Relaxed structures from a DFT study of Al on Dy's site in Dy2O3 (Ia-3)

They can include metastable forms and reference structures, such as a clean host or a free molecule. Learned potentials proposed many of the starting structures, and made any amorphous part.

A periodic cell (AlDy31O48), relaxed in DD-RSH-CAM:
80
Lattice="0 0 -10.5989 0 10.5989 0 10.5989 0 0" pbc="T T T"
Al 0.008 0.009 -10.591
Dy 5.305 0.006 -10.594
Dy 8.029 2.231 -10.557
Dy 2.622 2.962 -10.564
Dy 0.005 5.306 -10.593
Dy 5.305 5.306 -10.593
O 9.278 9.338 -9.759
O 1.503 6.725 -9.567
O 3.844 1.386 -9.548
O 6.836 3.921 -9.549
O 9.777 1.329 -9.329
O 1.27 9.777 -9.27
O 1.05 3.845 -9.214
O 6.367 6.83 -9.237
O 4.196 9.116 -9.232
O 6.724 1.032 -9.096
O 3.931 4.254 -9.089
O 9.244 6.416 -9.103
Dy 0.042 8.029 -8.368
Dy 5.331 2.659 -8.289
Dy 2.962 0.035 -7.976
Dy 7.628 5.324 -7.953
Dy 8.38 10.57 -8.016
Dy 2.31 5.331 -7.94
Dy 0.034 2.623 -7.637
Dy 5.285 7.965 -7.616
O 1.385 1.051 -6.755
O 9.249 4.245 -6.817
O 3.927 6.363 -6.78
O 6.691 9.561 -6.825
O 4.254 1.511 -6.668
O 6.362 3.82 -6.672
O 1.049 6.837 -6.678
O 9.579 9.107 -6.713
O 9.116 1.367 -6.403
O 6.791 6.684 -6.351
O 3.782 9.249 -6.355
O 1.51 3.931 -6.345
Dy 0.006 0.005 -5.293
Dy 5.305 0.007 -5.294
Dy 2.658 2.31 -5.268
Dy 7.965 2.983 -5.314
Dy 0.006 5.305 -5.294
Dy 5.305 5.306 -5.293
Dy 2.645 7.628 -5.275
Dy 7.953 8.3 -5.318
O 6.829 1.362 -4.232
O 3.819 3.927 -4.236
O 9.101 6.679 -4.242
O 1.496 9.244 -4.183
O 1.032 1.504 -3.875
O 9.56 3.774 -3.908
O 4.247 6.792 -3.915
O 6.356 9.101 -3.921
O 3.92 1.05 -3.762
O 6.684 4.248 -3.807
O 1.362 6.367 -3.769
O 9.224 9.561 -3.833
Dy 5.324 2.646 -2.971
Dy 10.575 7.99 -2.95
Dy 2.23 0.042 -2.57
Dy 2.982 5.286 -2.634
Dy 8.3 5.281 -2.646
Dy 7.649 10.575 -2.609
Dy 5.28 7.953 -2.299
Dy 10.57 2.583 -2.219
O 1.366 4.196 -1.483
O 6.678 6.357 -1.498
O 3.886 9.579 -1.492
O 6.415 1.497 -1.355
O 9.56 6.766 -1.374
O 9.338 0.841 -1.321
O 4.244 3.782 -1.35
O 0.84 9.278 -1.261
O 9.107 3.886 -1.02
O 3.774 6.691 -1.038
O 6.766 9.225 -1.038
O 1.329 1.27 -0.822
Dy 7.989 7.649 -0.024
Dy 2.582 8.38 -0.029

A periodic cell (AlDy31O48, charge -1, net moment 1 μB), relaxed in DD-RSH-CAM:
80
Lattice="0 0 -10.5989 0 10.5989 0 10.5989 0 0" pbc="T T T"
Al 0.008 0.008 -10.592
Dy 5.304 0.009 -10.593
Dy 8.043 2.24 -10.553
Dy 2.624 2.949 -10.573
Dy 0.004 5.304 -10.59
Dy 5.305 5.305 -10.593
O 9.284 9.341 -9.765
O 6.822 3.918 -9.557
O 1.504 6.724 -9.556
O 3.839 1.377 -9.538
O 9.782 1.324 -9.332
O 1.269 9.784 -9.279
O 1.065 3.841 -9.22
O 6.367 6.814 -9.236
O 4.193 9.107 -9.232
O 6.723 1.039 -9.095
O 3.933 4.252 -9.091
O 9.244 6.426 -9.093
Dy 0.05 8.047 -8.356
Dy 5.325 2.655 -8.287
Dy 2.944 0.02 -7.969
Dy 7.639 5.307 -7.962
Dy 8.374 10.565 -8.029
Dy 2.312 5.327 -7.942
Dy 0.023 2.63 -7.653
Dy 5.3 7.97 -7.623
O 1.379 1.069 -6.76
O 9.245 4.248 -6.795
O 3.931 6.364 -6.787
O 6.693 9.566 -6.815
O 4.252 1.506 -6.666
O 6.364 3.81 -6.666
O 1.04 6.82 -6.68
O 9.562 9.105 -6.71
O 9.107 1.368 -6.413
O 6.799 6.676 -6.354
O 1.507 3.935 -6.346
O 3.807 9.246 -6.35
Dy 0.01 0.004 -5.297
Dy 5.305 0.007 -5.293
Dy 2.657 2.314 -5.275
Dy 7.974 2.972 -5.296
Dy 0.006 5.305 -5.293
Dy 5.305 5.306 -5.294
Dy 2.634 7.641 -5.293
Dy 7.953 8.294 -5.312
O 6.809 1.365 -4.234
O 3.812 3.934 -4.234
O 9.103 6.675 -4.239
O 1.505 9.243 -4.171
O 1.046 1.505 -3.877
O 9.568 3.788 -3.906
O 4.245 6.801 -3.922
O 6.359 9.106 -3.922
O 3.919 1.045 -3.772
O 6.678 4.247 -3.802
O 1.364 6.365 -3.788
O 9.232 9.545 -3.83
Dy 5.311 2.641 -2.963
Dy 10.585 7.984 -2.935
Dy 2.237 0.045 -2.558
Dy 2.973 5.304 -2.626
Dy 8.295 5.285 -2.645
Dy 7.666 10.587 -2.614
Dy 5.285 7.955 -2.304
Dy 10.562 2.566 -2.23
O 1.366 4.187 -1.493
O 6.675 6.36 -1.495
O 3.89 9.572 -1.491
O 6.419 1.504 -1.355
O 4.244 3.799 -1.353
O 9.547 6.767 -1.367
O 9.341 0.832 -1.313
O 0.832 9.285 -1.258
O 9.106 3.888 -1.033
O 3.787 6.695 -1.031
O 6.769 9.233 -1.048
O 1.325 1.269 -0.821
Dy 7.989 7.663 -0.015
Dy 2.568 8.373 -0.033

A periodic cell (AlDy31O48, charge -2), relaxed in DD-RSH-CAM:
80
Lattice="0 0 -10.5989 0 10.5989 0 10.5989 0 0" pbc="T T T"
Dy 5.364 10.574 -10.583
Dy 2.574 2.954 -10.43
Al 0.711 0.712 -9.888
O 3.997 1.412 -9.62
O 6.827 3.917 -9.575
O 1.496 6.759 -9.528
O 9.696 1.33 -9.358
O 8.867 9.073 -9.361
O 1.24 9.696 -9.27
O 0.979 3.997 -9.188
O 6.303 6.778 -9.238
O 4.213 9.158 -9.201
O 6.758 1.071 -9.102
O 3.915 4.259 -9.072
O 9.235 6.328 -9.119
Dy 10.545 8.027 -8.352
Dy 5.355 2.661 -8.311
Dy 2.952 0.169 -8.026
Dy 7.628 5.298 -7.966
Dy 8.312 10.58 -7.961
Dy 2.288 5.355 -7.939
Dy 0.169 2.574 -7.645
Dy 5.278 7.978 -7.619
O 9.237 4.241 -6.825
O 3.928 6.367 -6.783
O 6.663 9.566 -6.796
O 4.258 1.527 -6.685
O 6.367 3.817 -6.671
O 1.024 6.826 -6.683
O 1.411 0.979 -6.602
O 9.585 9.116 -6.625
O 9.158 1.399 -6.384
O 6.785 6.675 -6.365
O 3.773 9.237 -6.359
O 1.527 3.915 -6.34
Dy 7.977 2.981 -5.321
Dy 5.299 5.299 -5.3
Dy 10.583 5.291 -5.339
Dy 2.632 7.627 -5.301
Dy 7.943 8.283 -5.314
Dy 5.259 10.583 -5.309
Dy 10.574 0.015 -5.234
Dy 2.66 2.288 -5.244
O 6.777 1.361 -4.297
O 9.068 6.633 -4.291
O 1.48 9.235 -4.271
O 3.816 3.928 -4.232
O 6.308 9.069 -3.966
O 9.566 3.803 -3.936
O 4.234 6.785 -3.925
O 3.916 1.024 -3.773
O 1.071 1.496 -3.84
O 6.674 4.234 -3.813
O 1.361 6.303 -3.821
O 9.193 9.51 -3.794
Dy 5.297 2.632 -2.971
Dy 10.596 7.929 -3.001
Dy 8.283 5.285 -2.656
Dy 7.598 10.597 -2.67
Dy 2.98 5.278 -2.622
Dy 2.247 10.546 -2.572
Dy 10.579 2.638 -2.287
Dy 5.285 7.944 -2.316
O 9.073 1.238 -1.732
O 6.633 6.308 -1.53
O 1.238 8.867 -1.526
O 3.973 9.585 -1.484
O 6.328 1.48 -1.364
O 4.241 3.774 -1.362
O 1.398 4.215 -1.441
O 9.51 6.804 -1.406
O 6.805 9.193 -1.089
O 9.115 3.974 -1.014
O 3.803 6.663 -1.033
O 1.329 1.24 -0.903
Dy 8.027 2.247 -0.053
Dy 5.291 5.26 -0.016
Dy 0.015 5.364 -0.025
Dy 7.929 7.599 -0.002
Dy 2.637 8.312 -0.02

A periodic cell (AlDy31O48, charge +1, net moment 1 μB), relaxed in DD-RSH-CAM:
80
Lattice="0 0 -10.5989 0 10.5989 0 10.5989 0 0" pbc="T T T"
Dy 5.319 0.009 -10.59
Dy 8.005 2.255 -10.561
Dy 5.309 5.312 -10.596
Dy 2.624 8.402 -10.582
Al 10.488 0.039 -10.483
Dy 2.654 2.951 -10.549
O 9.268 9.358 -9.75
O 3.84 1.371 -9.551
O 1.51 6.733 -9.582
O 6.826 3.932 -9.548
O 9.764 1.341 -9.315
O 1.06 3.833 -9.229
O 6.371 6.832 -9.24
O 4.199 9.108 -9.227
O 1.264 9.738 -9.214
O 6.72 1.043 -9.093
O 3.916 4.236 -9.119
O 9.25 6.403 -9.124
Dy 0.034 8.014 -8.351
Dy 5.33 2.662 -8.286
Dy 2.958 0.036 -7.961
Dy 2.316 5.333 -7.956
Dy 7.634 5.326 -7.957
Dy 8.359 10.576 -7.996
Dy 0.04 2.633 -7.636
Dy 5.301 7.962 -7.615
O 1.388 1.064 -6.752
O 9.254 4.246 -6.817
O 3.935 6.359 -6.792
O 6.693 9.565 -6.823
O 4.257 1.514 -6.673
O 6.367 3.818 -6.674
O 1.055 6.83 -6.683
O 9.575 9.113 -6.705
O 9.119 1.37 -6.403
O 1.516 3.941 -6.362
O 6.799 6.684 -6.35
O 3.789 9.249 -6.345
Dy 0.002 0.019 -5.305
Dy 5.326 0.02 -5.31
Dy 2.674 2.341 -5.294
Dy 7.967 2.987 -5.314
Dy 0.018 5.292 -5.308
Dy 5.312 5.306 -5.295
Dy 2.663 7.612 -5.285
Dy 7.942 8.305 -5.325
O 6.838 1.37 -4.229
O 3.826 3.937 -4.229
O 9.124 6.694 -4.243
O 1.507 9.23 -4.17
O 1.065 1.505 -3.888
O 9.574 3.768 -3.904
O 4.246 6.784 -3.912
O 6.353 9.108 -3.923
O 3.943 1.068 -3.786
O 6.701 4.262 -3.805
O 1.357 6.361 -3.774
O 9.225 9.568 -3.839
Dy 5.341 2.664 -2.976
Dy 10.544 7.963 -3.025
Dy 2.328 0.043 -2.689
Dy 2.977 5.282 -2.629
Dy 8.309 5.284 -2.647
Dy 7.644 10.582 -2.606
Dy 5.287 7.946 -2.304
Dy 10.546 2.553 -2.248
O 1.372 4.111 -1.491
O 6.7 6.36 -1.494
O 3.88 9.565 -1.496
O 6.399 1.503 -1.352
O 9.614 6.816 -1.378
O 9.296 0.869 -1.296
O 4.244 3.783 -1.348
O 0.778 9.476 -1.196
O 9.112 3.901 -1.033
O 3.771 6.699 -1.029
O 6.763 9.224 -1.04
O 1.317 1.067 -0.844
Dy 0.021 5.299 -0.004
Dy 7.99 7.656 -0.022

A periodic cell (AlDy31O48, charge +4), relaxed in DD-RSH-CAM:
80
Lattice="0 0 -10.5989 0 10.5989 0 10.5989 0 0" pbc="T T T"
Dy 0.015 5.286 -10.59
Dy 7.996 2.31 -10.531
Dy 2.707 3.031 -10.514
Dy 2.816 8.22 -10.476
Al 10.437 10.469 -9.861
O 3.792 1.351 -9.607
O 6.852 3.891 -9.561
O 9.188 9.302 -9.579
O 1.507 6.69 -9.542
O 9.724 1.32 -9.266
O 1.269 9.65 -9.343
O 1.052 3.808 -9.224
O 6.361 6.794 -9.238
O 4.27 9.097 -9.204
O 6.705 1.04 -9.102
O 3.933 4.237 -9.126
O 9.241 6.367 -9.116
Dy 5.324 2.648 -8.289
Dy 0.002 7.875 -8.27
Dy 2.994 0.019 -7.946
Dy 2.334 5.296 -7.931
Dy 7.622 5.296 -7.948
Dy 8.231 10.575 -7.856
Dy 0.042 2.636 -7.602
Dy 5.304 7.902 -7.589
O 1.376 0.997 -6.798
O 9.242 4.218 -6.838
O 3.928 6.33 -6.774
O 6.66 9.516 -6.785
O 4.251 1.466 -6.716
O 6.347 3.791 -6.689
O 1.063 6.798 -6.669
O 9.56 9.087 -6.679
O 9.119 1.346 -6.359
O 1.508 3.904 -6.365
O 6.806 6.652 -6.344
O 3.767 9.223 -6.345
Dy 0.007 5.272 -5.36
Dy 2.692 2.332 -5.334
Dy 7.941 2.975 -5.338
Dy 5.313 5.277 -5.299
Dy 2.674 7.584 -5.274
Dy 7.928 8.261 -5.318
Dy 0.003 10.584 -5.298
Dy 5.304 10.585 -5.329
O 6.817 1.338 -4.267
O 9.113 6.654 -4.266
O 3.846 3.891 -4.24
O 1.507 9.184 -4.067
O 9.545 3.818 -3.971
O 1.101 1.507 -3.929
O 4.259 6.766 -3.909
O 6.337 9.094 -3.921
O 3.968 1.038 -3.808
O 6.7 4.236 -3.805
O 1.363 6.278 -3.805
O 9.234 9.523 -3.805
Dy 10.511 7.82 -3.106
Dy 5.367 2.65 -2.978
Dy 2.417 0.053 -2.786
Dy 3.024 5.257 -2.659
Dy 8.266 5.282 -2.659
Dy 7.578 10.508 -2.717
Dy 0.043 2.807 -2.445
Dy 5.282 7.922 -2.306
O 9.511 0.924 -1.523
O 1.422 4.159 -1.483
O 6.71 6.363 -1.496
O 6.537 1.486 -1.371
O 4.282 3.754 -1.351
O 9.64 6.853 -1.358
O 3.778 9.515 -1.449
O 0.034 0.219 -1.104
O 1.158 1.08 -1.05
O 9.133 3.876 -1.092
O 6.76 9.22 -1.054
O 3.826 6.643 -1.018
Dy 5.336 0.022 -0.007
Dy 5.359 5.273 -0.014
Dy 7.95 7.626 -0.013

A periodic cell (AlDy31O48, charge +1, net moment 1 μB), relaxed in HSE06:
80
Lattice="0 0 -10.5989 0 10.5989 0 10.5989 0 0" pbc="T T T"
Dy 8.008 2.253 -10.569
Dy 2.633 2.966 -10.563
Dy 5.298 5.298 -10.585
Dy 5.292 10.596 -10.582
O 9.443 9.376 -9.804
O 3.828 1.372 -9.537
O 6.829 3.922 -9.55
O 1.505 6.71 -9.542
O 9.743 1.382 -9.342
O 1.09 9.748 -9.264
O 1.062 3.843 -9.215
O 6.359 6.836 -9.242
O 4.105 9.107 -9.227
O 6.727 1.018 -9.093
O 3.943 4.245 -9.084
O 9.231 6.42 -9.09
Dy 5.335 2.648 -8.287
Dy 0.038 7.904 -8.269
Dy 8.395 0.007 -7.985
Dy 2.965 0.055 -7.932
Dy 2.338 5.307 -7.93
Dy 7.61 5.315 -7.94
Dy 0.03 2.639 -7.645
Dy 5.28 7.97 -7.621
O 1.37 1.048 -6.766
O 9.248 4.258 -6.815
O 3.936 6.367 -6.776
O 6.694 9.572 -6.834
O 4.241 1.487 -6.681
O 6.353 3.807 -6.666
O 1.064 6.813 -6.654
O 9.565 9.101 -6.717
O 9.103 1.371 -6.404
O 6.785 6.687 -6.353
O 1.514 3.927 -6.343
O 3.784 9.255 -6.348
Dy 0.004 0.008 -5.285
Dy 5.315 0.005 -5.289
Dy 2.658 2.315 -5.269
Dy 7.96 2.988 -5.305
Dy 0.014 5.288 -5.274
Dy 5.306 5.306 -5.288
Dy 2.663 7.626 -5.261
Dy 7.944 8.297 -5.314
O 9.103 6.677 -4.251
O 6.833 1.363 -4.234
O 3.813 3.93 -4.238
O 1.502 9.25 -4.204
O 1.038 1.508 -3.883
O 9.565 3.775 -3.91
O 4.262 6.798 -3.902
O 6.355 9.101 -3.904
O 3.93 1.049 -3.774
O 6.682 4.252 -3.798
O 1.369 6.367 -3.763
O 9.223 9.563 -3.832
Dy 5.322 2.644 -2.97
Dy 10.58 7.991 -2.961
Dy 8.304 5.282 -2.657
Dy 2.253 0.037 -2.597
Dy 2.987 5.287 -2.634
Dy 7.644 10.581 -2.616
Dy 5.286 7.952 -2.292
Dy 10.574 2.608 -2.243
O 1.369 4.203 -1.485
O 6.694 6.361 -1.481
O 3.901 9.567 -1.494
O 9.335 0.869 -1.358
O 9.573 6.767 -1.373
O 6.392 1.482 -1.35
O 4.25 3.784 -1.347
O 0.869 9.293 -1.303
O 9.106 3.899 -1.027
O 3.768 6.693 -1.028
O 6.815 9.229 -0.984
O 1.345 1.288 -0.837
Al 0.021 0.115 -0.108
Dy 2.563 8.341 -0.06
Dy 0.014 5.291 0
Dy 7.974 7.593 -0.048

A periodic cell (AlDy31O48, charge +1, net moment 1 μB), relaxed in HSE06:
80
Lattice="0 0 -10.5989 0 10.5989 0 10.5989 0 0" pbc="T T T"
Dy 7.994 2.239 -10.574
Dy 2.608 2.962 -10.583
O 9.203 9.33 -9.733
O 3.834 1.373 -9.576
O 6.823 3.907 -9.568
O 1.5 6.716 -9.569
O 1.216 9.8 -9.468
O 9.743 1.346 -9.344
O 1.036 3.828 -9.224
O 6.342 6.812 -9.247
O 4.182 9.088 -9.23
O 6.704 1.022 -9.109
O 3.924 4.249 -9.105
O 9.229 6.396 -9.102
Dy 10.589 7.981 -8.404
Dy 5.321 2.654 -8.309
Dy 3.011 0.05 -7.975
Dy 7.611 5.298 -7.961
Dy 8.351 10.568 -8.008
Dy 2.299 5.31 -7.948
Dy 0.018 2.611 -7.647
Dy 5.283 7.935 -7.607
O 1.372 0.981 -6.817
O 9.238 4.232 -6.834
O 3.912 6.347 -6.788
O 6.681 9.545 -6.832
O 4.24 1.473 -6.7
O 6.344 3.795 -6.684
O 1.029 6.831 -6.697
O 9.584 9.088 -6.729
O 9.118 1.349 -6.391
O 1.497 3.901 -6.356
O 6.795 6.664 -6.354
O 3.764 9.242 -6.361
Dy 2.648 2.287 -5.291
Dy 7.954 2.97 -5.325
Dy 5.294 5.286 -5.306
Dy 10.596 5.289 -5.315
Dy 2.631 7.616 -5.282
Dy 7.953 8.288 -5.332
Dy 0.003 10.579 -5.295
Dy 5.306 10.582 -5.3
O 6.818 1.344 -4.251
O 3.801 3.898 -4.266
O 9.114 6.681 -4.242
O 1.495 9.225 -4.107
O 1.033 1.494 -3.903
O 9.552 3.771 -3.932
O 4.234 6.777 -3.937
O 6.354 9.083 -3.943
O 3.908 1.026 -3.77
O 6.673 4.238 -3.814
O 1.348 6.347 -3.783
O 9.228 9.539 -3.827
Dy 5.316 2.634 -2.993
Dy 10.543 7.931 -2.968
Dy 2.982 5.26 -2.664
Dy 8.289 5.269 -2.659
Dy 2.259 0.061 -2.566
Dy 7.632 10.56 -2.633
Dy 10.564 2.598 -2.252
Dy 5.295 7.926 -2.336
O 1.353 4.208 -1.507
O 6.673 6.339 -1.516
O 3.888 9.539 -1.507
O 6.397 1.485 -1.371
O 4.235 3.759 -1.371
O 9.556 6.764 -1.371
O 9.315 0.836 -1.345
O 3.784 6.657 -1.063
O 6.758 9.212 -1.061
O 0.84 9.271 -1.094
O 9.09 3.88 -1.04
O 1.314 1.305 -0.878
Dy 5.308 -0.001 -0.017
Al 10.497 0.109 -0.021
Dy 5.309 5.274 -0.018
Dy 10.591 5.28 -0.005
Dy 7.961 7.636 -0.032
Dy 2.693 8.277 -0.034
